Relaxed structures: Ge2PBr

In a sheet of Ge2PBr, one Br atom in 8 was replaced by S, Se or I. All runs used one cell of 32 atoms, in which the atoms and the in-plane lattice relaxed.

A sheet of Ge2PBr, relaxed in PBE (GPAW):
32
Lattice="-4.6177 7.5521 0 -4.6177 -7.5521 0 0 0 21.5279" pbc="T T F"
Br -4.793 -3.776 6.438
Br -4.793 0 6.438
Br -0.176 0 6.438
Br -4.793 3.776 6.438
Ge -6.135 -1.888 7.788
Ge -1.517 -1.888 7.788
Ge -6.135 1.888 7.788
Ge -1.517 1.888 7.788
Ge -3.005 -3.776 9.53
Ge -7.623 0 9.53
Ge -3.005 0 9.53
Ge -3.005 3.776 9.53
P -4.537 -5.664 9.701
P -4.537 -1.888 9.701
P -4.537 1.888 9.701
P -4.537 5.664 9.701
P -6.846 -3.776 11.826
P -6.846 0 11.826
P -2.229 0 11.826
P -6.846 3.776 11.826
Ge -5.314 -5.664 11.998
Ge -5.314 -1.888 11.998
Ge -5.314 1.888 11.998
Ge -5.314 5.664 11.998
Ge -3.826 -3.776 13.74
Ge -8.443 0 13.74
Ge -3.826 0 13.74
Ge -3.826 3.776 13.74
Br -7.102 -1.888 15.09
Br -2.484 -1.888 15.09
Br -7.102 1.888 15.09
Br -2.484 1.888 15.09

S substituting for Br in a sheet of Ge2PBr, 1 in 8, spin-polarized, relaxed in PBE (GPAW):
32
Lattice="-4.6919 7.5154 0 -4.6919 -7.5154 0 0 0 21.5279" pbc="T T F"
Br -4.929 -3.767 6.448
Br -4.909 0.001 6.436
Br -0.237 0.009 6.448
Br -4.909 3.756 6.436
Ge -6.207 -1.876 7.844
Ge -1.515 -1.882 7.844
Ge -6.188 1.879 7.84
Ge -1.533 1.879 7.85
Ge -3.064 -3.766 9.516
Ge -7.756 0.009 9.516
Ge -3.047 -0.017 9.554
Ge -3.047 3.775 9.554
P -4.607 -5.637 9.734
P -4.596 -1.884 9.728
P -4.564 1.879 9.716
P -4.596 5.641 9.728
P -6.955 -3.732 11.842
P -6.912 0.018 11.764
P -2.263 -0.026 11.842
P -6.912 3.74 11.764
Ge -5.456 -5.637 12.019
Ge -5.395 -1.865 12.034
Ge -5.379 1.879 11.996
Ge -5.395 5.622 12.034
Ge -3.776 -3.99 13.685
Ge -3.874 -0.056 13.746
Ge -8.468 0.232 13.685
Ge -3.874 3.813 13.746
S -7.328 1.879 14.836
Br -2.608 -1.941 15.086
Br -7.3 -1.816 15.086
Br -2.541 1.879 15.088

Se substituting for Br in a sheet of Ge2PBr, 1 in 8, spin-polarized, relaxed in PBE (GPAW):
32
Lattice="-4.6849 7.531 0 -4.6849 -7.531 0 0 0 21.5279" pbc="T T F"
Br -4.916 -3.776 6.449
Br -4.896 0 6.435
Br -0.231 0.011 6.449
Br -4.896 3.766 6.435
Ge -6.197 -1.881 7.837
Ge -1.513 -1.885 7.837
Ge -6.18 1.883 7.829
Ge -1.529 1.883 7.849
Ge -3.056 -3.772 9.512
Ge -7.741 0.007 9.512
Ge -3.045 -0.015 9.548
Ge -3.045 3.78 9.548
P -4.595 -5.648 9.733
P -4.59 -1.889 9.726
P -4.562 1.883 9.71
P -4.59 5.654 9.726
P -6.945 -3.747 11.836
P -6.905 0.012 11.765
P -2.26 -0.018 11.836
P -6.905 3.753 11.765
Ge -5.437 -5.648 12.02
Ge -5.389 -1.876 12.031
Ge -5.381 1.883 11.994
Ge -5.389 5.642 12.031
Ge -3.775 -3.957 13.682
Ge -3.884 -0.037 13.727
Ge -8.46 0.191 13.682
Ge -3.884 3.802 13.727
Se -7.237 1.883 14.967
Br -7.301 -1.85 15.079
Br -2.616 -1.915 15.079
Br -2.565 1.883 15.089

I substituting for Br in a sheet of Ge2PBr, 1 in 8, relaxed in PBE (GPAW):
32
Lattice="-4.6173 7.5746 0 -4.6173 -7.5746 0 0 0 21.5279" pbc="T T F"
Br -4.796 -3.786 6.438
Br -4.797 0.002 6.435
Br -0.178 -0.001 6.438
Br -4.797 3.786 6.435
Ge -6.136 -1.894 7.784
Ge -1.519 -1.893 7.784
Ge -6.137 1.894 7.78
Ge -1.517 1.894 7.788
Ge -3.006 -3.787 9.525
Ge -7.624 -0.001 9.525
Ge -3.006 0.001 9.522
Ge -3.006 3.786 9.522
P -4.535 -5.681 9.698
P -4.536 -1.893 9.695
P -4.538 1.894 9.692
P -4.536 5.68 9.695
P -6.844 -3.792 11.817
P -6.848 -0.002 11.824
P -2.226 0.004 11.817
P -6.848 3.79 11.824
Ge -5.308 -5.681 11.997
Ge -5.317 -1.897 11.99
Ge -5.322 1.894 11.986
Ge -5.317 5.684 11.99
Ge -3.828 -3.75 13.735
Ge -8.445 -0.038 13.735
Ge -3.841 0.021 13.718
Ge -3.841 3.766 13.718
Br -7.115 -1.938 15.077
Br -2.498 -1.85 15.077
Br -2.495 1.894 15.076
I -6.995 1.894 15.313
